Magnetic moments of ScFeCo2 (R-3m)

The starting structure is that of VCo2Ni (R-3m), with Ni replaced by Fe, and V replaced by Sc.

Method
VASP relaxed the atoms and the lattice in PBE, with PBE PAW potentials (Sc_sv, Fe_pv, Co), a 520 eV cutoff, Gaussian smearing of 0.1 eV and 6×6×6 k-points along the computed cell's own vectors. The spins are collinear and spin–orbit coupling is left out, so no moment has an orbital part. An atom's moment is the part within a sphere round it, so the atoms' moments needn't add up to the cell's. In a test, such moments on V to Ni lay typically 0.2 to 0.4 μB from measured ordered moments. In a test, a search of spin orders like the one below ended with antiparallel spins for three in four known antiferromagnets, and with parallel ones for seven in eight ferromagnets.

Computing times, on virtual CPUs of a shared server
Method | k-points | Work | Runs | Total CPU time
PBE (VASP) | 6×6×6 | 1 cell of 12 atoms, relaxed | 7 | 15 h
A total includes any relaxation, mostly from another method's geometry, and further runs for band edges, spin states, other properties or references, whose cells and meshes can differ.

A machine-learned potential finds that the relaxed structure, once disturbed, distorts and gains about 19 meV per atom or more. The PBE formation energy is against the pure elements, each relaxed by the same method, and has no fitted corrections. In a test on known compounds, such values lay typically 0.05 eV per atom from measured enthalpies, and over 0.18 in one case of ten. It doesn't show whether the crystal is stable against other compounds.

Structure
The crystal is trigonal, R-3m (No. 166, hexagonal axes), with a = 5.520 Å, c = 18.396 Å. These and the sites are of the conventional cell, and the computed one has 12 atoms.

Element | Site | Position | Spin moment in PBE (μB)
Sc | 3a | 0, 0, 0 | −0.26
Sc | 6c | 0, 0, 0.2098 | −0.23
Fe | 9e | 0, 1/2, 0 | 2.53
Co | 18h | 0.1868, 0.3737, 0.1059 | 1.18

Results
Net spin moment of the 12-atom cell: PBE gives 13.62 μB
Formation energy: PBE gives −0.052 eV/atom
Volume: PBE gives 13.49 Å³ per atom

In PBE the state given has parallel spins, and no gap or one of under 0.1 eV. Its spins started with sizes of 3 μB on Fe and 2.5 μB on Co. The crystal was first relaxed from a start with parallel spins, and two other patterns of signs were then tried at that geometry. The first state is the one given. The nearest other had antiparallel spins that cancel, and lay 50 meV per atom of Co or Fe above it. An order that wasn't tried may lie lower. The relaxation kept the symmetry of the atoms and their starting spins. Any distortions of under 0.02 Å were then averaged out.